Relaxed structures: Cu4AlGaS6

Biaxial strain was applied to Cu4AlGaS6 in the (001) plane. Positive strain is tensile. Indices refer to the conventional cell of the ordered crystal (Cm). The atoms and the rest of the lattice relaxed, so that the only stress is the imposed one.

Cu4AlGaS6 (Cm), relaxed in r2SCAN+D4:
{"group": "Cm", "cell": {"a": 6.439, "b": 11.114, "c": 6.439, "beta": 111.07}, "sites": [["Al", "2a", 0.4926, 0, 0.5079], ["Cu", "4b", 0.499, 0.1693, 0.0004], ["Cu", "4b", 0.5, 0.3305, 0.5009], ["Ga", "2a", 0.4902, 0.5, 0.009], ["S", "2a", 0.3715, 0.5, 0.6262], ["S", "2a", 0.3734, 0, 0.1287], ["S", "4b", 0.3717, 0.3308, 0.128], ["S", "4b", 0.3738, 0.1669, 0.6265]]}

Cu4AlGaS6 (Cm), relaxed in HISS:
{"group": "Cm", "cell": {"a": 6.53, "b": 11.225, "c": 6.53, "beta": 113.68}, "sites": [["Al", "2a", 0.0077, 0.5, 0.4916], ["Cu", "4b", 0.0018, 0.3289, 0.9995], ["Cu", "4b", 0.5, 0.3289, 0.4987], ["Ga", "2a", 0.0095, 0, 0.9912], ["S", "2a", 0.1306, 0.5, 0.8674], ["S", "2a", 0.1323, 0, 0.3697], ["S", "4b", 0.1238, 0.3352, 0.3756], ["S", "4b", 0.126, 0.1665, 0.8745]]}

Cu4AlGaS6 (Cm), -1.2% biaxial strain in the (001) plane, relaxed in r2SCAN:
{"group": "Cm", "cell": {"a": 6.389, "b": 11.03, "c": 6.51, "beta": 110.64}, "sites": [["Al", "2a", 0.0078, 0.5, 0.4931], ["Cu", "4b", 0.0011, 0.1691, 0.5019], ["Cu", "4b", 0.0022, 0.3311, 0.0022], ["Ga", "2a", 0.0103, 0, 0.9923], ["S", "2a", 0.125, 0.5, 0.8685], ["S", "2a", 0.1269, 0, 0.3711], ["S", "4b", 0.1255, 0.3328, 0.3715], ["S", "4b", 0.1278, 0.1694, 0.8703]]}

Cu4AlGaS6 (Cm), -1.2% biaxial strain in the (001) plane, relaxed in PBEsol:
{"group": "Cm", "cell": {"a": 6.335, "b": 10.956, "c": 6.46, "beta": 110.26}, "sites": [["Al", "2a", 0.4918, 0, 0.5068], ["Cu", "4b", 0.4979, 0.1684, 0.9978], ["Cu", "4b", 0.4986, 0.3313, 0.498], ["Ga", "2a", 0.4894, 0.5, 0.0075], ["S", "2a", 0.3756, 0.5, 0.6267], ["S", "2a", 0.3772, 0, 0.1288], ["S", "4b", 0.3715, 0.3291, 0.131], ["S", "4b", 0.3734, 0.1689, 0.6299]]}

Cu4AlGaS6 (Cm), -1.2% biaxial strain in the (001) plane, relaxed in r2SCAN+D4:
{"group": "Cm", "cell": {"a": 6.362, "b": 10.981, "c": 6.484, "beta": 110.63}, "sites": [["Al", "2a", 0.0074, 0.5, 0.493], ["Cu", "4b", 0.0014, 0.1691, 0.502], ["Cu", "4b", 0.0025, 0.3312, 0.0024], ["Ga", "2a", 0.01, 0, 0.9922], ["S", "2a", 0.1244, 0.5, 0.8686], ["S", "2a", 0.1262, 0, 0.371], ["S", "4b", 0.1257, 0.3327, 0.3714], ["S", "4b", 0.1279, 0.1696, 0.8701]]}

Cu4AlGaS6 (Cm), -1.2% biaxial strain in the (001) plane, relaxed in HSE06:
{"group": "Cm", "cell": {"a": 6.464, "b": 11.109, "c": 6.581, "beta": 112.46}, "sites": [["Al", "2a", 0.4928, 0, 0.5078], ["Cu", "4b", 0.4967, 0.1699, 0.9976], ["Cu", "4b", 0.4981, 0.3298, 0.4985], ["Ga", "2a", 0.4905, 0.5, 0.0083], ["S", "2a", 0.3714, 0.5, 0.6318], ["S", "2a", 0.3738, 0, 0.1348], ["S", "4b", 0.3736, 0.3319, 0.1277], ["S", "4b", 0.3758, 0.1658, 0.6264]]}

Cu4AlGaS6 (Cm), -1.2% biaxial strain in the (001) plane, relaxed in HISS:
{"group": "Cm", "cell": {"a": 6.45, "b": 11.089, "c": 6.564, "beta": 113.02}, "sites": [["Al", "2a", 0.4926, 0, 0.5076], ["Cu", "4b", 0.4964, 0.1706, 0.998], ["Cu", "4b", 0.498, 0.3293, 0.4987], ["Ga", "2a", 0.4906, 0.5, 0.0078], ["S", "2a", 0.3709, 0.5, 0.6329], ["S", "2a", 0.3724, 0, 0.135], ["S", "4b", 0.3743, 0.3329, 0.1271], ["S", "4b", 0.3765, 0.1654, 0.6261]]}

Cu4AlGaS6 (Cm), +1.2% biaxial strain in the (001) plane, relaxed in r2SCAN:
{"group": "Cm", "cell": {"a": 6.544, "b": 11.298, "c": 6.427, "beta": 111.52}, "sites": [["Al", "2a", 0.4926, 0, 0.5089], ["Cu", "4b", 0.0005, 0.3301, 0.0026], ["Cu", "4b", 0.0014, 0.1702, 0.5031], ["Ga", "2a", 0.4903, 0.5, 0.0102], ["S", "2a", 0.3688, 0.5, 0.6242], ["S", "2a", 0.3709, 0, 0.1268], ["S", "4b", 0.3716, 0.3315, 0.1262], ["S", "4b", 0.3736, 0.1662, 0.6246]]}

Cu4AlGaS6 (Cm), +1.2% biaxial strain in the (001) plane, relaxed in PBEsol:
{"group": "Cm", "cell": {"a": 6.489, "b": 11.222, "c": 6.367, "beta": 111.16}, "sites": [["Al", "2a", 0.4928, 0, 0.5095], ["Cu", "4b", 0.0004, 0.331, 0.0031], ["Cu", "4b", 0.0009, 0.1693, 0.5034], ["Ga", "2a", 0.4905, 0.5, 0.0105], ["S", "2a", 0.372, 0.5, 0.6216], ["S", "2a", 0.3737, 0, 0.1239], ["S", "4b", 0.3705, 0.3298, 0.1269], ["S", "4b", 0.3721, 0.1681, 0.6254]]}

Cu4AlGaS6 (Cm), +1.2% biaxial strain in the (001) plane, relaxed in r2SCAN+D4:
{"group": "Cm", "cell": {"a": 6.516, "b": 11.248, "c": 6.397, "beta": 111.49}, "sites": [["Al", "2a", 0.4927, 0, 0.5088], ["Cu", "4b", 0.0004, 0.3302, 0.0029], ["Cu", "4b", 0.0014, 0.17, 0.5035], ["Ga", "2a", 0.4904, 0.5, 0.0101], ["S", "2a", 0.3692, 0.5, 0.6237], ["S", "2a", 0.3712, 0, 0.1262], ["S", "4b", 0.3714, 0.3313, 0.1263], ["S", "4b", 0.3734, 0.1664, 0.6247]]}

Cu4AlGaS6 (Cm), +1.2% biaxial strain in the (001) plane, relaxed in HSE06:
{"group": "Cm", "cell": {"a": 6.621, "b": 11.379, "c": 6.505, "beta": 113.42}, "sites": [["Al", "2a", 0.4922, 0, 0.509], ["Cu", "4b", 0.0001, 0.3288, 0.0027], ["Cu", "4b", 0.0021, 0.1715, 0.5037], ["Ga", "2a", 0.49, 0.5, 0.0098], ["S", "2a", 0.3652, 0.5, 0.6263], ["S", "2a", 0.3677, 0, 0.1295], ["S", "4b", 0.3731, 0.333, 0.1248], ["S", "4b", 0.3755, 0.1648, 0.6232]]}

Cu4AlGaS6 (Cm), +1.2% biaxial strain in the (001) plane, relaxed in HISS:
{"group": "Cm", "cell": {"a": 6.608, "b": 11.358, "c": 6.504, "beta": 114.33}, "sites": [["Al", "2a", 0.4916, 0, 0.5091], ["Cu", "4b", 0.0003, 0.3284, 0.0025], ["Cu", "4b", 0.0021, 0.1715, 0.5034], ["Ga", "2a", 0.4901, 0.5, 0.0096], ["S", "2a", 0.3642, 0.5, 0.628], ["S", "2a", 0.3661, 0, 0.1306], ["S", "4b", 0.374, 0.3342, 0.1241], ["S", "4b", 0.376, 0.1643, 0.623]]}

Cu4AlGaS6 (Cm), +2.4% biaxial strain in the (001) plane, relaxed in r2SCAN:
{"group": "Cm", "cell": {"a": 6.621, "b": 11.432, "c": 6.392, "beta": 111.92}, "sites": [["Al", "2a", 0.4926, 0, 0.5098], ["Cu", "4b", 0.0019, 0.3295, 0.0047], ["Cu", "4b", 0.0028, 0.1709, 0.5052], ["Ga", "2a", 0.4904, 0.5, 0.0113], ["S", "2a", 0.3665, 0.5, 0.622], ["S", "2a", 0.3687, 0, 0.1247], ["S", "4b", 0.3713, 0.3319, 0.1248], ["S", "4b", 0.3732, 0.1657, 0.6231]]}

Cu4AlGaS6 (Cm), +2.4% biaxial strain in the (001) plane, relaxed in PBEsol:
{"group": "Cm", "cell": {"a": 6.565, "b": 11.355, "c": 6.327, "beta": 111.56}, "sites": [["Al", "2a", 0.0068, 0.5, 0.4893], ["Cu", "4b", 0.498, 0.3302, 0.4943], ["Cu", "4b", 0.4984, 0.1694, 0.9946], ["Ga", "2a", 0.009, 0, 0.9881], ["S", "2a", 0.128, 0.5, 0.8782], ["S", "2a", 0.1299, 0, 0.3807], ["S", "4b", 0.1284, 0.3323, 0.3765], ["S", "4b", 0.1299, 0.1698, 0.8749]]}

Cu4AlGaS6 (Cm), +2.4% biaxial strain in the (001) plane, relaxed in r2SCAN+D4:
{"group": "Cm", "cell": {"a": 6.593, "b": 11.382, "c": 6.36, "beta": 111.89}, "sites": [["Al", "2a", 0.4928, 0, 0.5097], ["Cu", "4b", 0.0018, 0.3297, 0.0051], ["Cu", "4b", 0.0028, 0.1706, 0.5057], ["Ga", "2a", 0.4906, 0.5, 0.0112], ["S", "2a", 0.3669, 0.5, 0.6214], ["S", "2a", 0.369, 0, 0.1239], ["S", "4b", 0.3711, 0.3317, 0.1247], ["S", "4b", 0.373, 0.1659, 0.623]]}

Cu4AlGaS6 (Cm), +2.4% biaxial strain in the (001) plane, relaxed in HSE06:
{"group": "Cm", "cell": {"a": 6.7, "b": 11.514, "c": 6.482, "beta": 114.05}, "sites": [["Al", "2a", 0.0084, 0.5, 0.4904], ["Cu", "4b", 0.4959, 0.3278, 0.4944], ["Cu", "4b", 0.498, 0.1718, 0.9955], ["Ga", "2a", 0.0104, 0, 0.9894], ["S", "2a", 0.1355, 0.5, 0.8723], ["S", "2a", 0.1381, 0, 0.3758], ["S", "4b", 0.1246, 0.3358, 0.378], ["S", "4b", 0.127, 0.1664, 0.8764]]}

Cu4AlGaS6 (Cm), +2.4% biaxial strain in the (001) plane, relaxed in HISS:
{"group": "Cm", "cell": {"a": 6.687, "b": 11.493, "c": 6.478, "beta": 114.77}, "sites": [["Al", "2a", 0.491, 0, 0.5096], ["Cu", "4b", 0.0025, 0.3276, 0.0043], ["Cu", "4b", 0.0043, 0.1723, 0.5053], ["Ga", "2a", 0.4898, 0.5, 0.0102], ["S", "2a", 0.3607, 0.5, 0.6258], ["S", "2a", 0.3628, 0, 0.1285], ["S", "4b", 0.3738, 0.3348, 0.1231], ["S", "4b", 0.3756, 0.1637, 0.6219]]}

Cu4AlGaS6 (Cm), +2.4% biaxial strain in the (001) plane, other dimensions held, relaxed in r2SCAN:
{"group": "Cm", "cell": {"a": 6.622, "b": 11.432, "c": 6.486, "beta": 111.54}, "sites": [["Al", "2a", 0.0078, 0.5, 0.4908], ["Cu", "4b", 0.4979, 0.3291, 0.4974], ["Cu", "4b", 0.4987, 0.1705, 0.9976], ["Ga", "2a", 0.01, 0, 0.9896], ["S", "2a", 0.1304, 0.5, 0.8722], ["S", "2a", 0.1328, 0, 0.3751], ["S", "4b", 0.1263, 0.3343, 0.3755], ["S", "4b", 0.1282, 0.1681, 0.874]]}

Cu4AlGaS6 (Cm), +2.4% biaxial strain in the (001) plane, other dimensions held, relaxed in PBEsol:
{"group": "Cm", "cell": {"a": 6.566, "b": 11.355, "c": 6.431, "beta": 111.18}, "sites": [["Al", "2a", 0.4925, 0, 0.5097], ["Cu", "4b", 0.0009, 0.3305, 0.0029], ["Cu", "4b", 0.0013, 0.1699, 0.5029], ["Ga", "2a", 0.4903, 0.5, 0.0107], ["S", "2a", 0.3709, 0.5, 0.6222], ["S", "2a", 0.3729, 0, 0.1248], ["S", "4b", 0.3707, 0.3301, 0.1267], ["S", "4b", 0.3723, 0.1677, 0.6253]]}

Cu4AlGaS6 (Cm), +2.4% biaxial strain in the (001) plane, other dimensions held, relaxed in r2SCAN+D4:
{"group": "Cm", "cell": {"a": 6.594, "b": 11.382, "c": 6.459, "beta": 111.53}, "sites": [["Al", "2a", 0.4924, 0, 0.5091], ["Cu", "4b", 0.0011, 0.3296, 0.0026], ["Cu", "4b", 0.0019, 0.1707, 0.5029], ["Ga", "2a", 0.4902, 0.5, 0.0103], ["S", "2a", 0.3678, 0.5, 0.6244], ["S", "2a", 0.3701, 0, 0.1272], ["S", "4b", 0.3716, 0.3317, 0.126], ["S", "4b", 0.3735, 0.1659, 0.6245]]}

Cu4AlGaS6 (Cm), +2.4% biaxial strain in the (001) plane, other dimensions held, relaxed in HSE06:
{"group": "Cm", "cell": {"a": 6.7, "b": 11.514, "c": 6.562, "beta": 113.38}, "sites": [["Al", "2a", 0.4916, 0, 0.5094], ["Cu", "4b", 0.0015, 0.3278, 0.002], ["Cu", "4b", 0.0033, 0.1726, 0.5028], ["Ga", "2a", 0.4897, 0.5, 0.01], ["S", "2a", 0.3627, 0.5, 0.6276], ["S", "2a", 0.3655, 0, 0.1311], ["S", "4b", 0.3733, 0.3336, 0.1246], ["S", "4b", 0.3755, 0.1642, 0.6232]]}

Cu4AlGaS6 (Cm), +2.4% biaxial strain in the (001) plane, other dimensions held, relaxed in HISS:
{"group": "Cm", "cell": {"a": 6.686, "b": 11.493, "c": 6.551, "beta": 114.07}, "sites": [["Al", "2a", 0.491, 0, 0.5094], ["Cu", "4b", 0.0022, 0.3269, 0.0017], ["Cu", "4b", 0.0038, 0.173, 0.5025], ["Ga", "2a", 0.4898, 0.5, 0.0098], ["S", "2a", 0.3614, 0.5, 0.6293], ["S", "2a", 0.3634, 0, 0.132], ["S", "4b", 0.3739, 0.3348, 0.1241], ["S", "4b", 0.3756, 0.1637, 0.623]]}
